Relaxed structures: AlInN2

In AlInN2, one N atom in 24 (site 2 of 6) was replaced by C, O or S. All runs used one cell of 48 atoms, in which the atoms and the lattice relaxed.

C substituting for N (site 2 of 6) in AlInN2 (P3m1), 1 in 24, spin-polarized, relaxed in PBE+D3(BJ) (VASP):
{"group": "P3m1", "cell": {"a": 6.099, "c": 16.015}, "sites": [["Al", "1b", "1/3", "2/3", 0.1299], ["Al", "1b", "1/3", "2/3", 0.4632], ["Al", "1b", "1/3", "2/3", 0.616], ["Al", "3d", 0.3317, 0.1659, 0.4631], ["Al", "3d", 0.3343, 0.1672, 0.6159], ["Al", "3d", 0.336, 0.168, 0.1287], ["C", "1a", 0, 0, 0.2052], ["In", "1b", "1/3", "2/3", 0.2975], ["In", "1b", "1/3", "2/3", 0.7816], ["In", "1b", "1/3", "2/3", 0.9627], ["In", "3d", 0.3313, 0.1657, 0.2971], ["In", "3d", 0.3331, 0.1665, 0.9623], ["In", "3d", 0.3334, 0.1667, 0.7814], ["N", "1a", 0, 0, 0.5398], ["N", "1a", 0, 0, 0.8718], ["N", "1c", "2/3", "1/3", 0.0584], ["N", "1c", "2/3", "1/3", 0.3904], ["N", "1c", "2/3", "1/3", 0.6869], ["N", "3d", 0.002, 0.501, 0.1998], ["N", "3d", 0.1668, 0.3336, 0.6863], ["N", "3d", 0.1669, 0.3338, 0.0574], ["N", "3d", 0.1683, 0.3366, 0.3946], ["N", "3d", 0.5001, 0.0002, 0.8723], ["N", "3d", 0.501, 0.002, 0.5402]]}

O substituting for N (site 2 of 6) in AlInN2 (P3m1), 1 in 24, relaxed in PBE+D3(BJ) (VASP):
{"group": "P3m1", "cell": {"a": 6.093, "c": 16.073}, "sites": [["Al", "1b", "1/3", "2/3", 0.1298], ["Al", "1b", "1/3", "2/3", 0.4649], ["Al", "1b", "1/3", "2/3", 0.6173], ["Al", "3d", 0.3334, 0.1667, 0.6165], ["Al", "3d", 0.3336, 0.1668, 0.4642], ["Al", "3d", 0.3369, 0.1685, 0.127], ["In", "1b", "1/3", "2/3", 0.2984], ["In", "1b", "1/3", "2/3", 0.7824], ["In", "1b", "1/3", "2/3", 0.9632], ["In", "3d", 0.3312, 0.1656, 0.2986], ["In", "3d", 0.3329, 0.1664, 0.9618], ["In", "3d", 0.3338, 0.1669, 0.7815], ["N", "1a", 0, 0, 0.5403], ["N", "1a", 0, 0, 0.872], ["N", "1c", "2/3", "1/3", 0.0596], ["N", "1c", "2/3", "1/3", 0.3924], ["N", "1c", "2/3", "1/3", 0.6862], ["N", "3d", 0.001, 0.5005, 0.2016], ["N", "3d", 0.1667, 0.3334, 0.6864], ["N", "3d", 0.1681, 0.3362, 0.0578], ["N", "3d", 0.1683, 0.3367, 0.3957], ["N", "3d", 0.5002, 0.0004, 0.8723], ["N", "3d", 0.5007, 0.0013, 0.5404], ["O", "1a", 0, 0, 0.1818]]}

S substituting for N (site 2 of 6) in AlInN2 (P3m1), 1 in 24, relaxed in PBE+D3(BJ) (VASP):
{"group": "P3m1", "cell": {"a": 6.151, "c": 16.177}, "sites": [["Al", "1b", "1/3", "2/3", 0.1261], ["Al", "1b", "1/3", "2/3", 0.461], ["Al", "1b", "1/3", "2/3", 0.6147], ["Al", "3d", 0.3316, 0.1658, 0.4678], ["Al", "3d", 0.3347, 0.1673, 0.6187], ["Al", "3d", 0.3634, 0.1817, 0.1249], ["In", "1b", "1/3", "2/3", 0.2922], ["In", "1b", "1/3", "2/3", 0.7804], ["In", "1b", "1/3", "2/3", 0.961], ["In", "3d", 0.3286, 0.1643, 0.9601], ["In", "3d", 0.3331, 0.1666, 0.7818], ["In", "3d", 0.3523, 0.1761, 0.3045], ["N", "1a", 0, 0, 0.5392], ["N", "1a", 0, 0, 0.8694], ["N", "1c", "2/3", "1/3", 0.0553], ["N", "1c", "2/3", "1/3", 0.403], ["N", "1c", "2/3", "1/3", 0.6865], ["N", "3d", 0.0012, 0.5006, 0.541], ["N", "3d", 0.1666, 0.3331, 0.6856], ["N", "3d", 0.1673, 0.3345, 0.0568], ["N", "3d", 0.1684, 0.3368, 0.3935], ["N", "3d", 0.5002, 0.0004, 0.8716], ["N", "3d", 0.5017, 0.0034, 0.197], ["S", "1a", 0, 0, 0.202]]}
